Relaxed structures: CaIr2Zn4

Films of CaIr2Zn4 with (101) faces were cut to different thicknesses. Each has the bulk's composition, and bare surfaces. Indices refer to the conventional cell of the ordered crystal (I4/mmm). The in-plane lattice was held at the bulk's, and all atoms relaxed.

The (101) surface of CaIr2Zn4 (I4/mmm), 4.1 Å film, relaxed in r2SCAN:
7
Lattice="5.243 -0.0056 0 -1.4052 5.0512 0 0 0 15.5029" pbc="T T F"
Zn 1.556 0.44 6.389
Zn 3.829 3.428 6.389
Ir 3.931 0.992 6.972
Ca 1.397 2.92 7.751
Ir -1.137 4.847 8.531
Zn 2.642 0.349 9.114
Zn 4.207 2.406 9.114

The (101) surface of CaIr2Zn4 (I4/mmm), 4.1 Å film, relaxed in PBEsol:
7
Lattice="5.2194 0 0 -1.3936 5.0299 0 0 0 15.5029" pbc="T T F"
Zn 1.541 0.445 6.4
Zn 3.809 3.426 6.4
Ir 3.93 0.981 6.952
Ca 1.394 2.91 7.751
Ir -1.143 4.839 8.551
Zn 2.639 0.345 9.103
Zn 4.198 2.394 9.103

The (101) surface of CaIr2Zn4 (I4/mmm), 8.2 Å film, relaxed in r2SCAN:
14
Lattice="5.243 -0.0056 0 -1.4052 5.0512 0 0 0 19.6055" pbc="T T F"
Zn 1.578 0.364 6.41
Zn 3.909 3.427 6.41
Ir 3.983 0.953 6.845
Ca 1.508 2.836 7.679
Ir -1.248 4.932 8.697
Zn 2.771 0.243 9.037
Zn 4.344 2.31 9.037
Zn 1.252 1.398 10.569
Zn 2.824 3.466 10.569
Ir 0.195 3.834 10.909
Ca 4.088 0.873 11.927
Ir 1.613 2.756 12.761
Zn 1.687 0.281 13.195
Zn 4.017 3.345 13.195

The (101) surface of CaIr2Zn4 (I4/mmm), 8.2 Å film, relaxed in PBEsol:
14
Lattice="5.2194 0 0 -1.3936 5.0299 0 0 0 19.6055" pbc="T T F"
Zn 1.57 0.37 6.433
Zn 3.888 3.418 6.433
Ir 3.984 0.939 6.848
Ca 1.505 2.825 7.71
Ir -1.229 4.905 8.711
Zn 2.765 0.25 9.037
Zn 4.323 2.298 9.037
Zn 1.251 1.402 10.569
Zn 2.809 3.45 10.569
Ir 0.19 3.825 10.894
Ca 4.07 0.875 11.895
Ir 1.59 2.761 12.758
Zn 1.686 0.282 13.172
Zn 4.004 3.33 13.172

The (101) surface of CaIr2Zn4 (I4/mmm), 12.3 Å film, relaxed in r2SCAN:
21
Lattice="5.243 -0.0056 0 -1.4052 5.0512 0 0 0 23.7082" pbc="T T F"
Zn 1.579 0.357 6.382
Zn 3.915 3.428 6.382
Ir 3.974 0.96 6.834
Ca 1.505 2.838 7.658
Ir -1.255 4.937 8.7
Zn 2.772 0.255 9.015
Zn 4.332 2.306 9.015
Zn 1.296 1.441 10.586
Zn 2.795 3.412 10.586
Ir 0.165 3.857 10.835
Ca 4.199 0.789 11.854
Ir 1.585 2.777 12.873
Zn 1.858 0.142 13.122
Zn 4.197 3.217 13.122
Zn 0.382 1.328 14.693
Zn 2.66 4.323 14.693
Ir 3.005 1.697 15.008
Ca 0.245 3.796 16.05
Ir 4.423 0.618 16.874
Zn 1.575 1.226 17.326
Zn 3.077 3.2 17.326

The (101) surface of CaIr2Zn4 (I4/mmm), 12.3 Å film, relaxed in PBEsol:
21
Lattice="5.2194 0 0 -1.3936 5.0299 0 0 0 23.7082" pbc="T T F"
Zn 1.575 0.362 6.424
Zn 3.897 3.416 6.424
Ir 3.984 0.94 6.849
Ca 1.507 2.824 7.704
Ir -1.227 4.903 8.721
Zn 2.774 0.256 9.03
Zn 4.32 2.288 9.03
Zn 1.296 1.431 10.597
Zn 2.793 3.399 10.597
Ir 0.175 3.837 10.839
Ca 4.181 0.79 11.854
Ir 1.574 2.773 12.869
Zn 1.846 0.149 13.111
Zn 4.175 3.211 13.111
Zn 0.368 1.324 14.678
Zn 2.648 4.322 14.678
Ir 2.975 1.707 14.987
Ca 0.241 3.786 16.004
Ir 4.377 0.64 16.859
Zn 1.567 1.218 17.284
Zn 3.07 3.195 17.284
